Computed properties of K2TaBr6 (Fm-3m)

K2TaBr6 was built from K2TaCl6 (Fm-3m) by replacing Cl by Br.

Method
r2SCAN: meta-GGA DFT (VASP), gave the structure
PBEsol: plane-wave DFT (GPAW), relaxed for itself
MACE-MPA-0: machine-learned potential, relaxed for itself

Computing times, on virtual CPUs of a shared Intel Xeon server
Method | k-points | One run
r2SCAN (VASP) | 6×6×6 | not given
PBEsol (GPAW) | 6×6×6 | 2.5 min on 2 CPUs
SCAN (VASP) | 6×6×6 | not given
MACE-MPA-0 | n/a | under 1 s on 1 CPU
One run is the wall time to compute the 9-atom cell from scratch, at fixed geometry with those k-points, plus any analysis of its bands, orbitals and charges, which differs between methods.

A machine-learned potential finds that this structure, once disturbed, distorts and gains at least 8 meV per atom. The formation energy's elemental references include the Br2 molecule. The density of states is a broadened average over interpolated bands, and can be 20% or more from the value at the Fermi level itself.

Structure
The crystal is cubic (Fm-3m). Its primitive cell in extended XYZ format, in Å:
9
Lattice="-3.7036 -5.2376 3.7036 3.7036 -5.2376 3.7036 0 0 7.4072" pbc="T T T"
Br -1.893 -5.238 9.3
Br 0 -7.915 7.407
Br 1.893 -5.238 9.3
Br 1.893 -5.238 5.514
Br -1.893 -5.238 5.514
Br 0 -2.56 7.407
K 0 -7.856 11.111
K 0 -2.619 3.704
Ta 0 0 0

Properties
Property | Method and value
Formation energy (eV/atom) | r2SCAN gives −1.565, PBEsol gives −1.413, MACE-MPA-0 gives −1.452
Volume per atom (Å³) | r2SCAN gives 31.93, PBEsol gives 30.55, MACE-MPA-0 gives 34.32
Bulk modulus (GPa) | MACE-MPA-0 gives 9
Density of states at E_F (states/eV per atom) | r2SCAN gives 0.97, PBEsol gives 0.85

It has no band gap in r2SCAN, and the states at the Fermi level are mainly Ta d. Local-orbital LDA in the program SIESTA disagrees on the volume per atom, giving 27.99 Å³.

Stability
At 0 K, MACE-MPA-0 finds a vibration that is very soft or unstable.